Relaxed structures: HfC

In HfC, one Hf atom in 16 was replaced by Sc, Ti or Zr. All runs used one cell of 32 atoms, in which the atoms and the lattice relaxed.

Sc substituting for Hf in HfC (Fm-3m), 1 in 16, relaxed in PBE (VASP):
{"group": "Im-3m", "cell": {"a": 9.295}, "sites": [["C", "8c", 0.25, 0.25, 0.25], ["C", "12d", 0, 0.25, 0.5], ["C", "12e", 0, 0, 0.2522], ["Hf", "6b", 0, 0, 0.5], ["Hf", "24h", 0, 0.2495, 0.2495], ["Sc", "2a", 0, 0, 0]]}

Ti substituting for Hf in HfC (Fm-3m), 1 in 16, relaxed in PBE (VASP):
{"group": "Im-3m", "cell": {"a": 9.262}, "sites": [["C", "8c", 0.25, 0.25, 0.25], ["C", "12d", 0, 0.25, 0.5], ["C", "12e", 0, 0, 0.2462], ["Hf", "6b", 0, 0, 0.5], ["Hf", "24h", 0, 0.2491, 0.2491], ["Ti", "2a", 0, 0, 0]]}

Zr substituting for Hf in HfC (Fm-3m), 1 in 16, relaxed in PBE (VASP):
{"group": "Im-3m", "cell": {"a": 9.302}, "sites": [["C", "8c", 0.25, 0.25, 0.25], ["C", "12d", 0, 0.25, 0.5], ["C", "12e", 0, 0, 0.2513], ["Hf", "6b", 0, 0, 0.5], ["Hf", "24h", 0, 0.2502, 0.2502], ["Zr", "2a", 0, 0, 0]]}
